Hexagonal ScVAlC from first principles

The starting structure is that of Ti2AlC (P6_3/mmc), with Ti replaced by equal parts of Sc and V in one ordered arrangement.

Method
PBEsol: plane-wave DFT (VASP), gave the structure
PET-OMat-S: machine-learned potential, relaxed for itself

Computing times, on virtual CPUs of a shared server
Method | k-points | One run
PBEsol (VASP) | 15×15×3 | 4.1 min on 1 CPU
PET-OMat-S | n/a | under 1 s on 1 CPU
One run is the wall time to compute the 8-atom cell from scratch, at fixed geometry with those k-points, plus any analysis of its bands, orbitals and charges, which differs between methods.

The density of states is a broadened average over interpolated bands, and can be 20% or more from the value at the Fermi level itself. The formation energy's elemental references include diamond-cubic C. The k-mesh alone can make changes of about 3% in the density of states, so its trend here is hardly resolved.

Properties
Formation energy (eV/atom): PBEsol gives −0.498, PET-OMat-S gives −0.474
Volume per atom (Å³): PBEsol gives 13.90, PET-OMat-S gives 14.40
Bulk modulus (GPa): PET-OMat-S gives 111
Density of states at E_F (states/eV per atom): PBEsol gives 0.51

It has no band gap in PBEsol, and the states at the Fermi level are mainly V d and Sc d.

Stability
At 0 K, PET-OMat-S finds no imaginary vibration in a supercell of 32 atoms.

Structure
Hexagonal, P-6m2 (No. 187), with a = 3.033 Å, c = 13.957 Å
C 2g (0, 0, 0.2244)
Al 1d (1/3, 2/3, 1/2), 1e (2/3, 1/3, 0)
Sc 2i (2/3, 1/3, 0.3214)
V 2h (1/3, 2/3, 0.1514)